Relaxed structures: Ga3AlAs4

One point defect at a time was put into Ga3AlAs4: Al vacancy; H interstitial. The perfect cell has 32 atoms. Its lattice was held, and the atoms relaxed.

A neutral Al vacancy in Ga3AlAs4 (Amm2), 32-atom cell, relaxed in PBE (GPAW):
{"group": "Cmm2", "cell": {"a": 8.154, "b": 16.294, "c": 11.504}, "sites": [["Al", "2b", 0, 0.5, 0.5041], ["Al", "4e", 0, 0.2512, 0.0004], ["As", "4c", 0.25, 0.25, 0.1257], ["As", "4c", 0.25, 0.25, 0.6249], ["As", "4d", 0.2348, 0, 0.6134], ["As", "4d", 0.2496, 0, 0.1257], ["As", "4e", 0, 0.113, 0.3864], ["As", "4e", 0, 0.126, 0.8743], ["As", "4e", 0, 0.3751, 0.3749], ["As", "4e", 0, 0.3756, 0.8737], ["Ga", "2a", 0, 0, 0.9989], ["Ga", "2b", 0, 0.5, 0.0001], ["Ga", "4e", 0, 0.2462, 0.4984], ["Ga", "8f", 0.2432, 0.1245, 0.2549], ["Ga", "8f", 0.2495, 0.1214, 0.7454]]}

A neutral H interstitial in Ga3AlAs4 (Amm2), 32-atom cell, relaxed in PBE (GPAW):
33
Lattice="8.1538 0 0 -4.0769 -8.1468 0 0 0 -11.504" pbc="T T T"
Al -0.047 -4.067 -11.476
Al 4.03 -4.08 -11.476
Ga 4.079 0 -11.391
Ga 7.787 0 -11.272
As -0.04 -6.084 -10.027
As 4.013 -6.06 -9.981
As -0.064 -2.086 -9.981
As 4.037 -2.063 -10.027
Ga -2.073 -6.127 -8.586
Ga 1.978 -6.088 -8.556
Ga 6.055 -2.058 -8.556
Ga 2.004 -2.02 -8.586
As 6.09 -4.1 -7.152
As 2.013 -4.047 -7.152
As 2.007 0 -7.128
As 6.084 0 -7.141
Ga 4.059 -4.114 -5.741
Ga -0.018 -4.033 -5.741
Al 4.054 0 -5.726
Al 8.119 0 -5.718
As 0.017 -6.08 -4.348
As 4.046 -6.131 -4.278
As 4.094 -2.067 -4.348
As -0.031 -2.016 -4.278
Ga -2.01 -6.034 -2.943
Ga 2.067 -2.113 -2.943
Ga 2.001 -6.085 -2.843
Ga 6.078 -2.062 -2.843
As 2.41 0 -1.683
As 1.997 -4.062 -1.386
As 6.074 -4.085 -1.386
As 5.988 0 -1.444
H 0.948 0 -0.935
